Relaxed structures: Co2PtPdSi2

The amount of Fe in Co2PtPdSi2 was varied, by putting it in place of one Co atom in cells of 24 and 12 atoms. In each cell the atoms and the lattice relaxed.

Fe substituting for Co in Co2PtPdSi2 (P4mm), 12.5% Fe, spin-polarized, relaxed in r2SCAN (VASP):
{"group": "Imm2", "cell": {"a": 7.088, "b": 7.097, "c": 12.086}, "sites": [["Co", "2a", 0, 0, 0.5001], ["Co", "2a", 0, 0, 0.9995], ["Co", "2b", 0, 0.5, 0.5003], ["Co", "8e", 0.2428, 0.2566, 0], ["Fe", "2b", 0, 0.5, 0.0004], ["Pd", "4d", 0, 0.2531, 0.8146], ["Pd", "4d", 0, 0.2553, 0.3174], ["Pt", "4c", 0.2465, 0.5, 0.6814], ["Pt", "4c", 0.2482, 0.5, 0.1833], ["Si", "4c", 0.2374, 0, 0.3773], ["Si", "4c", 0.2475, 0, 0.8835], ["Si", "4d", 0, 0.2371, 0.1233], ["Si", "4d", 0, 0.247, 0.616]]}

Fe substituting for Co in Co2PtPdSi2 (P4mm), 12.5% Fe, spin-polarized, relaxed in PBEsol (VASP):
{"group": "Imm2", "cell": {"a": 7.056, "b": 7.06, "c": 12.005}, "sites": [["Co", "2a", 0, 0, 0.5001], ["Co", "2a", 0, 0, 0.9995], ["Co", "2b", 0, 0.5, 0.5], ["Co", "8e", 0.2451, 0.2543, 0], ["Fe", "2b", 0, 0.5, 0.0003], ["Pd", "4d", 0, 0.252, 0.8153], ["Pd", "4d", 0, 0.254, 0.3172], ["Pt", "4c", 0.2468, 0.5, 0.6815], ["Pt", "4c", 0.2487, 0.5, 0.1827], ["Si", "4c", 0.242, 0, 0.3789], ["Si", "4c", 0.2484, 0, 0.8831], ["Si", "4d", 0, 0.2416, 0.1215], ["Si", "4d", 0, 0.2482, 0.6164]]}

Fe substituting for Co in Co2PtPdSi2 (P4mm), 25% Fe, spin-polarized, relaxed in r2SCAN (VASP):
12
Lattice="-3.5515 -3.5246 0 -3.5515 3.5246 0 3.5515 0 -6.117" pbc="T T T"
Co 1.776 0 -6.112
Si -1.776 -1.887 -4.622
Si -1.776 1.887 -4.622
Pd -3.442 0 -3.87
Pd -0.109 0 -3.87
Pt -1.776 -1.865 -2.226
Pt -1.776 1.865 -2.226
Si -3.416 0 -1.496
Si -0.135 0 -1.496
Co -3.551 -1.762 0
Fe -5.327 0 -0.003
Co -3.551 1.762 0

Fe substituting for Co in Co2PtPdSi2 (P4mm), 25% Fe, spin-polarized, relaxed in PBEsol (VASP):
12
Lattice="-3.5253 -3.5169 0 -3.5253 3.5169 0 3.5253 0 -6.0558" pbc="T T T"
Co 0 -1.758 -6.055
Co 1.763 0 -6.054
Co 0 1.758 -6.055
Si -1.763 -1.84 -4.593
Si -1.763 1.84 -4.593
Pd -3.447 0 -3.833
Pd -0.078 0 -3.833
Pt -1.763 -1.831 -2.203
Pt -1.763 1.831 -2.203
Si -3.443 0 -1.463
Si -0.083 0 -1.463
Fe -5.288 0 0
